Relaxed structures: CaCO3

One point defect at a time was put into CaCO3: C vacancy; Ca vacancy. The perfect cell has 40 atoms. Its lattice was held, and the atoms relaxed.

A neutral C vacancy in CaCO3 (R-3c), 40-atom cell, spin-polarized, relaxed in r2SCAN (VASP):
{"group": "R3", "cell": {"a": 10.043, "c": 16.958}, "sites": [["C", "3a", 0, 0, 0.7556], ["C", "9b", 0.0009, 0.494, 0.2492], ["C", "9b", 0.1628, 0.3334, 0.0809], ["Ca", "3a", 0, 0, 0.4966], ["Ca", "3a", 0, 0, 0.991], ["Ca", "9b", 0.1655, 0.821, 0.3365], ["Ca", "9b", 0.177, 0.8183, 0.8351], ["O", "9b", 0.0156, 0.8796, 0.7548], ["O", "9b", 0.0356, 0.1996, 0.5832], ["O", "9b", 0.0365, 0.3376, 0.0837], ["O", "9b", 0.0418, 0.1352, 0.2433], ["O", "9b", 0.0443, 0.8415, 0.0777], ["O", "9b", 0.0479, 0.7076, 0.5836], ["O", "9b", 0.1507, 0.4561, 0.5821], ["O", "9b", 0.1655, 0.7063, 0.0821]]}

A neutral C vacancy in CaCO3 (R-3c), 40-atom cell, spin-polarized, relaxed in PBEsol (VASP):
{"group": "R3", "cell": {"a": 10.014, "c": 16.855}, "sites": [["C", "3a", 0, 0, 0.7563], ["C", "9b", 0, 0.4954, 0.748], ["C", "9b", 0.0007, 0.4931, 0.2498], ["Ca", "3a", 0, 0, 0.4976], ["Ca", "3a", 0, 0, 0.991], ["Ca", "9b", 0.1645, 0.8217, 0.3369], ["Ca", "9b", 0.1782, 0.8165, 0.8364], ["O", "9b", 0.0142, 0.8781, 0.7555], ["O", "9b", 0.0341, 0.199, 0.5837], ["O", "9b", 0.0347, 0.3366, 0.0843], ["O", "9b", 0.0438, 0.8414, 0.0777], ["O", "9b", 0.0455, 0.1361, 0.243], ["O", "9b", 0.0482, 0.7077, 0.5841], ["O", "9b", 0.1498, 0.4568, 0.5827], ["O", "9b", 0.1669, 0.7068, 0.0825]]}
